Relaxed structures: Rh3ZnGa2

In Rh3ZnGa2, a fraction x of the Zn atoms was replaced by Ag. Every composition used one cell of 12 atoms with 2 of these sites, and the atoms and the lattice relaxed.

Rh3ZnGa2 (P4/mmm), relaxed in BEEF-vdW (VASP):
{"group": "P4/mmm", "cell": {"a": 3.038, "c": 9.123}, "sites": [["Ga", "2h", 0.5, 0.5, 0.1703], ["Rh", "1a", 0, 0, 0], ["Rh", "2g", 0, 0, 0.3278], ["Zn", "1d", 0.5, 0.5, 0.5]]}

Rh3ZnGa2 (P4/mmm), relaxed in r2SCAN+SOC (our DFT code):
{"group": "P4/mmm", "cell": {"a": 2.995, "c": 8.972}, "sites": [["Ga", "2h", 0.5, 0.5, 0.1708], ["Rh", "1a", 0, 0, 0], ["Rh", "2g", 0, 0, 0.3288], ["Zn", "1d", 0.5, 0.5, 0.5]]}

Rh6ZnAgGa4 (I4/mmm), relaxed in PBEsol (our DFT code):
{"group": "I4/mmm", "cell": {"a": 4.224, "c": 18.389}, "sites": [["Ag", "2b", 0, 0, 0.5], ["Ga", "4e", 0, 0, 0.1668], ["Ga", "4e", 0, 0, 0.3336], ["Rh", "4d", 0, 0.5, 0.25], ["Rh", "8g", 0, 0.5, 0.0913], ["Zn", "2a", 0, 0, 0]]}

Rh6ZnAgGa4 (I4/mmm), relaxed in BEEF-vdW (VASP):
{"group": "I4/mmm", "cell": {"a": 4.303, "c": 18.795}, "sites": [["Ag", "2b", 0, 0, 0.5], ["Ga", "4e", 0, 0, 0.1673], ["Ga", "4e", 0, 0, 0.3335], ["Rh", "4d", 0, 0.5, 0.25], ["Rh", "8g", 0, 0.5, 0.0925], ["Zn", "2a", 0, 0, 0]]}

Rh6ZnAgGa4 (I4/mmm), relaxed in r2SCAN+SOC (our DFT code):
{"group": "I4/mmm", "cell": {"a": 4.239, "c": 18.491}, "sites": [["Ag", "2b", 0, 0, 0.5], ["Ga", "4e", 0, 0, 0.1669], ["Ga", "4e", 0, 0, 0.3335], ["Rh", "4d", 0, 0.5, 0.25], ["Rh", "8g", 0, 0.5, 0.0919], ["Zn", "2a", 0, 0, 0]]}

Rh6ZnAgGa4 (I4/mmm), relaxed in HSE06 (our DFT code):
{"group": "I4/mmm", "cell": {"a": 4.237, "c": 18.504}, "sites": [["Ag", "2b", 0, 0, 0.5], ["Ga", "4e", 0, 0, 0.167], ["Ga", "4e", 0, 0, 0.3336], ["Rh", "4d", 0, 0.5, 0.25], ["Rh", "8g", 0, 0.5, 0.0929], ["Zn", "2a", 0, 0, 0]]}

Rh3AgGa2 (P4/mmm), relaxed in r2SCAN (our DFT code):
{"group": "P4/mmm", "cell": {"a": 2.987, "c": 9.575}, "sites": [["Ag", "1d", 0.5, 0.5, 0.5], ["Ga", "2h", 0.5, 0.5, 0.162], ["Rh", "1a", 0, 0, 0], ["Rh", "2g", 0, 0, 0.3038]]}

Rh3AgGa2 (P4/mmm), relaxed in PBEsol (our DFT code):
{"group": "P4/mmm", "cell": {"a": 2.976, "c": 9.488}, "sites": [["Ag", "1d", 0.5, 0.5, 0.5], ["Ga", "2h", 0.5, 0.5, 0.1628], ["Rh", "1a", 0, 0, 0], ["Rh", "2g", 0, 0, 0.3062]]}

Rh3AgGa2 (P4/mmm), relaxed in BEEF-vdW (VASP):
{"group": "P4/mmm", "cell": {"a": 3.035, "c": 9.722}, "sites": [["Ag", "1d", 0.5, 0.5, 0.5], ["Ga", "2h", 0.5, 0.5, 0.1617], ["Rh", "1a", 0, 0, 0], ["Rh", "2g", 0, 0, 0.303]]}

Rh3AgGa2 (P4/mmm), relaxed in r2SCAN+SOC (our DFT code):
{"group": "P4/mmm", "cell": {"a": 2.987, "c": 9.574}, "sites": [["Ag", "1d", 0.5, 0.5, 0.5], ["Ga", "2h", 0.5, 0.5, 0.162], ["Rh", "1a", 0, 0, 0], ["Rh", "2g", 0, 0, 0.3039]]}

Rh3AgGa2 (P4/mmm), relaxed in HSE06 (our DFT code):
{"group": "P4/mmm", "cell": {"a": 2.988, "c": 9.567}, "sites": [["Ag", "1d", 0.5, 0.5, 0.5], ["Ga", "2h", 0.5, 0.5, 0.1623], ["Rh", "1a", 0, 0, 0], ["Rh", "2g", 0, 0, 0.3018]]}
